Relaxed structures: ScNbPd14

In ScNbPd14, one Pd atom in 28 (site 2 of 5) was replaced by Li, Cd or Pt. All runs used one cell of 32 atoms, in which the atoms and the lattice relaxed.

ScNbPd14 (P4/mmm), relaxed in r2SCAN:
{"group": "P4/mmm", "cell": {"a": 5.577, "c": 7.828}, "sites": [["Nb", "1c", 0.5, 0.5, 0], ["Pd", "1b", 0, 0, 0.5], ["Pd", "1d", 0.5, 0.5, 0.5], ["Pd", "2e", 0, 0.5, 0.5], ["Pd", "2f", 0, 0.5, 0], ["Pd", "8r", 0.2524, 0.2524, 0.2458], ["Sc", "1a", 0, 0, 0]]}

ScNbPd14 (P4/mmm), relaxed in HSE06:
{"group": "P4/mmm", "cell": {"a": 5.581, "c": 7.826}, "sites": [["Nb", "1c", 0.5, 0.5, 0], ["Pd", "1b", 0, 0, 0.5], ["Pd", "1d", 0.5, 0.5, 0.5], ["Pd", "2e", 0, 0.5, 0.5], ["Pd", "2f", 0, 0.5, 0], ["Pd", "8r", 0.2533, 0.2533, 0.2437], ["Sc", "1a", 0, 0, 0]]}

Li substituting for Pd (site 2 of 5) in ScNbPd14 (P4/mmm), 1 in 28, relaxed in r2SCAN:
{"group": "I4/mmm", "cell": {"a": 7.901, "c": 15.533}, "sites": [["Li", "2b", 0, 0, 0.5], ["Nb", "4e", 0, 0, 0.2511], ["Pd", "2a", 0, 0, 0], ["Pd", "4c", 0, 0.5, 0], ["Pd", "8f", 0.25, 0.25, 0.25], ["Pd", "8h", 0.2494, 0.2494, 0.5], ["Pd", "16n", 0, 0.2473, 0.374], ["Pd", "16n", 0, 0.2481, 0.1267], ["Sc", "4d", 0, 0.5, 0.25]]}

Li substituting for Pd (site 2 of 5) in ScNbPd14 (P4/mmm), 1 in 28, relaxed in PBEsol:
{"group": "I4/mmm", "cell": {"a": 7.828, "c": 15.454}, "sites": [["Li", "2b", 0, 0, 0.5], ["Nb", "4e", 0, 0, 0.2511], ["Pd", "2a", 0, 0, 0], ["Pd", "4c", 0, 0.5, 0], ["Pd", "8f", 0.25, 0.25, 0.25], ["Pd", "8h", 0.2498, 0.2498, 0.5], ["Pd", "16n", 0, 0.2478, 0.3744], ["Pd", "16n", 0, 0.2483, 0.1261], ["Sc", "4d", 0, 0.5, 0.25]]}

Li substituting for Pd (site 2 of 5) in ScNbPd14 (P4/mmm), 1 in 28, relaxed in HSE06:
{"group": "I4/mmm", "cell": {"a": 7.917, "c": 15.5}, "sites": [["Li", "2b", 0, 0, 0.5], ["Nb", "4e", 0, 0, 0.2512], ["Pd", "2a", 0, 0, 0], ["Pd", "4c", 0, 0.5, 0], ["Pd", "8f", 0.25, 0.25, 0.25], ["Pd", "8h", 0.2488, 0.2488, 0.5], ["Pd", "16n", 0, 0.2463, 0.3728], ["Pd", "16n", 0, 0.247, 0.1275], ["Sc", "4d", 0, 0.5, 0.25]]}

Cd substituting for Pd (site 2 of 5) in ScNbPd14 (P4/mmm), 1 in 28, relaxed in r2SCAN:
{"group": "I4/mmm", "cell": {"a": 7.899, "c": 15.713}, "sites": [["Cd", "2b", 0, 0, 0.5], ["Nb", "4e", 0, 0, 0.2501], ["Pd", "2a", 0, 0, 0], ["Pd", "4c", 0, 0.5, 0], ["Pd", "8f", 0.25, 0.25, 0.25], ["Pd", "8h", 0.248, 0.248, 0], ["Pd", "16n", 0, 0.2473, 0.1272], ["Pd", "16n", 0, 0.2501, 0.3724], ["Sc", "4d", 0, 0.5, 0.25]]}

Cd substituting for Pd (site 2 of 5) in ScNbPd14 (P4/mmm), 1 in 28, relaxed in PBEsol:
{"group": "I4/mmm", "cell": {"a": 7.828, "c": 15.615}, "sites": [["Cd", "2b", 0, 0, 0.5], ["Nb", "4e", 0, 0, 0.2504], ["Pd", "2a", 0, 0, 0], ["Pd", "4c", 0, 0.5, 0], ["Pd", "8f", 0.25, 0.25, 0.25], ["Pd", "8h", 0.2477, 0.2477, 0], ["Pd", "16n", 0, 0.2475, 0.1266], ["Pd", "16n", 0, 0.2506, 0.3729], ["Sc", "4d", 0, 0.5, 0.25]]}

Cd substituting for Pd (site 2 of 5) in ScNbPd14 (P4/mmm), 1 in 28, relaxed in HSE06:
{"group": "I4/mmm", "cell": {"a": 7.916, "c": 15.679}, "sites": [["Cd", "2b", 0, 0, 0.5], ["Nb", "4e", 0, 0, 0.2497], ["Pd", "2a", 0, 0, 0], ["Pd", "4c", 0, 0.5, 0], ["Pd", "8f", 0.25, 0.25, 0.25], ["Pd", "8h", 0.2485, 0.2485, 0], ["Pd", "16n", 0, 0.2465, 0.1282], ["Pd", "16n", 0, 0.2488, 0.3715], ["Sc", "4d", 0, 0.5, 0.25]]}

Pt substituting for Pd (site 2 of 5) in ScNbPd14 (P4/mmm), 1 in 28, relaxed in r2SCAN:
{"group": "I4/mmm", "cell": {"a": 7.881, "c": 15.693}, "sites": [["Nb", "4e", 0, 0, 0.2489], ["Pd", "2a", 0, 0, 0], ["Pd", "4c", 0, 0.5, 0], ["Pd", "8f", 0.25, 0.25, 0.25], ["Pd", "8h", 0.2489, 0.2489, 0.5], ["Pd", "16n", 0, 0.2468, 0.3729], ["Pd", "16n", 0, 0.2476, 0.1271], ["Pt", "2b", 0, 0, 0.5], ["Sc", "4d", 0, 0.5, 0.25]]}

Pt substituting for Pd (site 2 of 5) in ScNbPd14 (P4/mmm), 1 in 28, relaxed in PBEsol:
{"group": "I4/mmm", "cell": {"a": 7.816, "c": 15.576}, "sites": [["Nb", "4e", 0, 0, 0.249], ["Pd", "2a", 0, 0, 0], ["Pd", "4c", 0, 0.5, 0], ["Pd", "8f", 0.25, 0.25, 0.25], ["Pd", "8h", 0.2492, 0.2492, 0.5], ["Pd", "16n", 0, 0.2472, 0.3735], ["Pd", "16n", 0, 0.2479, 0.1265], ["Pt", "2b", 0, 0, 0.5], ["Sc", "4d", 0, 0.5, 0.25]]}

Pt substituting for Pd (site 2 of 5) in ScNbPd14 (P4/mmm), 1 in 28, relaxed in HSE06:
{"group": "I4/mmm", "cell": {"a": 7.886, "c": 15.679}, "sites": [["Nb", "4e", 0, 0, 0.2486], ["Pd", "2a", 0, 0, 0], ["Pd", "4c", 0, 0.5, 0], ["Pd", "8f", 0.25, 0.25, 0.25], ["Pd", "8h", 0.248, 0.248, 0.5], ["Pd", "16n", 0, 0.2459, 0.3719], ["Pd", "16n", 0, 0.2467, 0.128], ["Pt", "2b", 0, 0, 0.5], ["Sc", "4d", 0, 0.5, 0.25]]}
